Relaxed structures: Cd3SeTe2

In Cd3SeTe2, every Cd atom was replaced by Mg, Zn or Hg. Each began in the structure of Cd3SeTe2, and the atoms and the lattice relaxed within its symmetry.

Mg3SeTe2 (P3m1), relaxed in r2SCAN (VASP):
{"group": "P3m1", "cell": {"a": 4.452, "c": 21.725}, "sites": [["Mg", "1a", 0, 0, 0.1709], ["Mg", "1a", 0, 0, 0.4954], ["Mg", "1a", 0, 0, 0.8461], ["Mg", "1b", "1/3", "2/3", 0.3204], ["Mg", "1b", "1/3", "2/3", 0.6705], ["Mg", "1b", "1/3", "2/3", 0.9954], ["Se", "1a", 0, 0, 0.2892], ["Se", "1a", 0, 0, 0.9643], ["Te", "1a", 0, 0, 0.6244], ["Te", "1b", "1/3", "2/3", 0.1244], ["Te", "1b", "1/3", "2/3", 0.4494], ["Te", "1b", "1/3", "2/3", 0.7994]]}

Mg3SeTe2 (P3m1), relaxed in PBEsol (VASP):
{"group": "P3m1", "cell": {"a": 4.446, "c": 21.616}, "sites": [["Mg", "1a", 0, 0, 0.1709], ["Mg", "1a", 0, 0, 0.4951], ["Mg", "1a", 0, 0, 0.8463], ["Mg", "1b", "1/3", "2/3", 0.3197], ["Mg", "1b", "1/3", "2/3", 0.6705], ["Mg", "1b", "1/3", "2/3", 0.9951], ["Se", "1a", 0, 0, 0.2897], ["Se", "1a", 0, 0, 0.9651], ["Te", "1a", 0, 0, 0.6244], ["Te", "1b", "1/3", "2/3", 0.1244], ["Te", "1b", "1/3", "2/3", 0.449], ["Te", "1b", "1/3", "2/3", 0.7998]]}

Hg3SeTe2 (P3m1), relaxed in r2SCAN (VASP):
{"group": "P3m1", "cell": {"a": 4.559, "c": 22.423}, "sites": [["Hg", "1a", 0, 0, 0.1695], ["Hg", "1a", 0, 0, 0.4976], ["Hg", "1a", 0, 0, 0.8423], ["Hg", "1b", "1/3", "2/3", 0.3243], ["Hg", "1b", "1/3", "2/3", 0.6703], ["Hg", "1b", "1/3", "2/3", 0.9972], ["Se", "1a", 0, 0, 0.2895], ["Se", "1a", 0, 0, 0.962], ["Te", "1a", 0, 0, 0.6243], ["Te", "1b", "1/3", "2/3", 0.1244], ["Te", "1b", "1/3", "2/3", 0.4519], ["Te", "1b", "1/3", "2/3", 0.7968]]}

Hg3SeTe2 (P3m1), relaxed in PBEsol (VASP):
{"group": "P3m1", "cell": {"a": 4.519, "c": 22.218}, "sites": [["Hg", "1a", 0, 0, 0.1695], ["Hg", "1a", 0, 0, 0.4976], ["Hg", "1a", 0, 0, 0.8421], ["Hg", "1b", "1/3", "2/3", 0.3243], ["Hg", "1b", "1/3", "2/3", 0.6702], ["Hg", "1b", "1/3", "2/3", 0.9971], ["Se", "1a", 0, 0, 0.2897], ["Se", "1a", 0, 0, 0.962], ["Te", "1a", 0, 0, 0.6244], ["Te", "1b", "1/3", "2/3", 0.1244], ["Te", "1b", "1/3", "2/3", 0.452], ["Te", "1b", "1/3", "2/3", 0.7967]]}

Hg3SeTe2 (P3m1), held on the lattice of Cd3SeTe2, relaxed in r2SCAN (VASP):
{"group": "P3m1", "cell": {"a": 4.537, "c": 22.276}, "sites": [["Hg", "1a", 0, 0, 0.1695], ["Hg", "1a", 0, 0, 0.4975], ["Hg", "1a", 0, 0, 0.8423], ["Hg", "1b", "1/3", "2/3", 0.3241], ["Hg", "1b", "1/3", "2/3", 0.6703], ["Hg", "1b", "1/3", "2/3", 0.997], ["Se", "1a", 0, 0, 0.2897], ["Se", "1a", 0, 0, 0.9622], ["Te", "1a", 0, 0, 0.6243], ["Te", "1b", "1/3", "2/3", 0.1244], ["Te", "1b", "1/3", "2/3", 0.4518], ["Te", "1b", "1/3", "2/3", 0.7969]]}

Hg3SeTe2 (P3m1), held on the lattice of Cd3SeTe2, relaxed in PBEsol (VASP):
{"group": "P3m1", "cell": {"a": 4.494, "c": 22.074}, "sites": [["Hg", "1a", 0, 0, 0.1695], ["Hg", "1a", 0, 0, 0.4975], ["Hg", "1a", 0, 0, 0.8423], ["Hg", "1b", "1/3", "2/3", 0.3241], ["Hg", "1b", "1/3", "2/3", 0.6703], ["Hg", "1b", "1/3", "2/3", 0.9969], ["Se", "1a", 0, 0, 0.2898], ["Se", "1a", 0, 0, 0.9623], ["Te", "1a", 0, 0, 0.6243], ["Te", "1b", "1/3", "2/3", 0.1243], ["Te", "1b", "1/3", "2/3", 0.4518], ["Te", "1b", "1/3", "2/3", 0.7968]]}
